Crystal record: Ti4Cr2Ag3O13 (C2/m)

The starting structure is that of Na3Ti6O13 (C2/m), with the Ti on one of its sites replaced by Cr, and Na replaced by Ag.

VASP relaxed the atoms and the lattice in PBE+U, with PBE PAW potentials (O, Ti_pv, Cr_pv, Ag), a 520 eV cutoff, Gaussian smearing of 0.05 eV, U = 3.7 eV on Cr d and 6×6×3 k-points along the computed cell's own vectors. r2SCAN was run once at that geometry, with no U, from the same starting spins. Its potential for Cr has the 3p shell in the core. The spins are collinear and spin–orbit coupling is left out, so no moment has an orbital part. An atom's moment is the part within a sphere round it, so the atoms' moments needn't add up to the cell's. In a test, such moments on V to Ni lay typically 0.2 to 0.4 μB from measured ordered moments. In a test, a search of spin orders like the one below ended with antiparallel spins for three in four known antiferromagnets, and with parallel ones for seven in eight ferromagnets.

Computing times, on virtual CPUs of a shared server
Method | k-points | Work | Runs | Total CPU time
PBE+U (VASP) | 6×6×3 | 1 cell of 22 atoms, relaxed | 6 | 5.2 h
r2SCAN (VASP) | 6×6×3 | 1 cell of 22 atoms, fixed geometry | 1 | 1.9 h
A total includes any relaxation, mostly from another method's geometry, and further runs for band edges, spin states, other properties or references, whose cells and meshes can differ.

A machine-learned potential finds that the relaxed structure, once disturbed, distorts and gains about 12 meV per atom or more. In a metal, r2SCAN tends to overstate moments. The PBE+U formation energy is against the pure elements, each relaxed by the same method but with no U on Cr. It includes the fitted corrections of Wang et al. (2021) that the Materials Project uses: −0.687 eV for each O and −1.999 eV for each Cr. In a test on known compounds, such values lay typically 0.05 eV per atom from measured enthalpies, and over 0.18 in one case of ten. It doesn't show whether the crystal is stable against other compounds.

The crystal is monoclinic, C2/m (No. 12), with a = 14.902 Å, b = 3.735 Å, c = 9.680 Å, β = 103.5°. These and the sites are of the conventional cell, and the computed one has 22 atoms.

Element | Site | Position | Spin moment in PBE+U (μB) | Spin moment in r2SCAN (μB)
O | 4i | 0.2511, 0, 0.2537 | −0.01 | 0.00
O | 4i | 0.0712, 0, 0.2612 | −0.14 | −0.10
O | 4i | 0.2897, 0, 0.5819 | −0.06 | −0.03
O | 4i | 0.1115, 0, 0.5755 | −0.02 | −0.01
O | 4i | 0.6590, 0, 0.1031 | −0.01 | 0.00
O | 4i | 0.8578, 0, 0.1181 | −0.02 | −0.01
O | 2a | 0, 0, 0 | −0.01 | −0.01
Ti | 4i | 0.1247, 0, 0.0848 | 0.01 | 0.01
Ti | 4i | 0.2054, 0, 0.7426 | 0.02 | 0.03
Cr | 4i | 0.1759, 0, 0.4162 | 2.78 | 2.62
Ag | 4i | 0.4760, 0, 0.2040 | −0.09 | −0.06
Ag | 2d | 0, 1/2, 1/2 | 0.00 | 0.01

Net spin moment of the 22-atom cell: PBE+U gives 5.00 μB, r2SCAN gives 5.00 μB
Formation energy: PBE+U gives −2.467 eV/atom
Volume: PBE+U gives 11.91 Å³ per atom

In PBE+U the state given has parallel spins, and no gap or one of under 0.1 eV. Its spins started with sizes of 0.6 μB on Ti and 4 μB on Cr. The crystal was first relaxed from a start with parallel spins, and one other pattern of signs was then tried at that geometry. The first state is the one given. The other had antiparallel spins that cancel, and lay 12 meV per atom of Cr above it. An order that wasn't tried may lie lower. The relaxation kept the symmetry of the atoms and their starting spins. Any distortions of under 0.02 Å were then averaged out.